Tetragonal LiSbO2 from first principles

This crystal was built from CuBiO2 (P4mm; itself made from SnO by substitution) by replacing Bi by Sb, then replacing Cu by Li.

The geometry is from PBE+D3(BJ) (VASP, 520 eV cutoff) under symmetry constraints. Single-point runs followed with the hybrid HSE06 (VASP). Values from r2SCAN+D3(BJ) (VASP) follow a separate relaxation.

Computing times, on virtual CPUs of a shared server
Method | k-points | One run
PBE+D3(BJ) (VASP) | 9×9×9 | 32 s on 1 CPU
r2SCAN+D3(BJ) (VASP) | 9×9×9 | 3.7 min on 1 CPU
HSE06 (VASP) | 5×5×5 | 2.2 min on 2 CPUs
One run is the wall time to compute the 4-atom cell from scratch, at fixed geometry with those k-points, plus any analysis of its bands, orbitals and charges, which differs between methods.

In PBE+D3(BJ), the valence edge lies off the points of symmetry and was only roughly located, which at times puts the hole mass 10% or more off.

Band gap (eV): PBE+D3(BJ) gives 1.28, HSE06 gives 1.91, r2SCAN+D3(BJ) gives 1.73
Formation energy (eV/atom): PBE+D3(BJ) gives −1.589, r2SCAN+D3(BJ) gives −1.698
Volume per atom (Å³): PBE+D3(BJ) gives 13.86, r2SCAN+D3(BJ) gives 14.59
Harmonic-mean electron mass (m_e): PBE+D3(BJ) gives 1.232, r2SCAN+D3(BJ) gives 0.493
Harmonic-mean hole mass (m_e): PBE+D3(BJ) gives 0.81, r2SCAN+D3(BJ) gives 0.97
Highest TO phonon at Γ (cm⁻¹): PBE+D3(BJ) gives 530

In PBE+D3(BJ) the gap is indirect; the valence edge is mainly O p and Sb s; the conduction edge is mainly Sb p and O p.

At 0 K, PBE+D3(BJ) finds it unstable against strain.

data_LiSbO2
_symmetry_space_group_name_H-M 'P4mm'
_symmetry_Int_Tables_number 99
_cell_length_a 3.797
_cell_length_b 3.797
_cell_length_c 3.845
_cell_angle_alpha 90
_cell_angle_beta 90
_cell_angle_gamma 90
loop_
_atom_site_label
_atom_site_fract_x
_atom_site_fract_y
_atom_site_fract_z
O1 0 0.5 0.0289
Li1 0 0 0.1502
Sb1 0.5 0.5 0.7919

Li has 4 O at 1.95 Å; Sb has 4 O at 2.11 Å.